Tetragonal Ta6VFe from first principles

The starting structure is a calculated one from the Alexandria database (agm005824866).

Structure relaxed by r2SCAN in our DFT code. Also run on that structure: the hybrid HSE06 (our DFT code). Relaxed separately: PBEsol (our DFT code) and the machine-learned potential PET-OMat-S.

Computing times, on virtual CPUs of a shared AMD EPYC server
Method | k-points | One run
r2SCAN (our DFT code) | 9×9×9 | 73 s on 1 CPU
r2SCAN (VASP) | 9×9×9 | not given
PBEsol (our DFT code) | 9×9×9 | 45 s on 1 CPU
r2SCAN (our DFT code, second run) | 9×9×9 | 38 s on 1 CPU
HSE06 (our DFT code) | 9×9×9 | 37 s on 16 CPUs
PET-OMat-S | n/a | under 1 s on 1 CPU
One run is the wall time to compute the 8-atom cell from scratch, at fixed geometry with those k-points, plus any analysis of its bands, orbitals and charges, which differs between methods.

The properties listed below are for a state with no moment on Fe. HSE06 tends to make a metal's bands too wide and its moments too large, so a GGA is often nearer to measurement. The density of states is a broadened average over interpolated bands, and can be 20% or more from the value at the Fermi level itself.

data_Ta6VFe
_symmetry_space_group_name_H-M 'I4/mmm'
_symmetry_Int_Tables_number 139
_cell_length_a 4.493
_cell_length_b 4.493
_cell_length_c 13.004
_cell_angle_alpha 90
_cell_angle_beta 90
_cell_angle_gamma 90
loop_
_atom_site_label
_atom_site_fract_x
_atom_site_fract_y
_atom_site_fract_z
V1 0 0 0
Fe1 0 0 0.5
Ta1 0 0 0.2467
Ta2 0 0.5 0.1165

Property | Method and value
Formation energy (eV/atom) | r2SCAN gives 0.034, PBEsol gives −0.031, PET-OMat-S gives −0.027
Volume per atom (Å³) | r2SCAN gives 16.41, PBEsol gives 16.06, PET-OMat-S gives 16.68
Bulk modulus (GPa) | PBEsol gives 215, PET-OMat-S gives 194
Density of states at E_F (states/eV per atom) | r2SCAN gives 0.96, HSE06 gives 0.73, PBEsol gives 1.00
Shear modulus (GPa) | PBEsol gives 64, PET-OMat-S gives 46
Debye temperature from elasticity (K) | PBEsol gives 271, PET-OMat-S gives 232
Highest phonon at Γ (cm⁻¹) | PBEsol gives 265, PET-OMat-S gives 247

It has no band gap in r2SCAN, and the states at the Fermi level are mainly Ta d and V d. It has none in HSE06 either.

At 0 K, PBEsol finds no imaginary vibration at the zone centre. In r2SCAN it is unstable against its elements.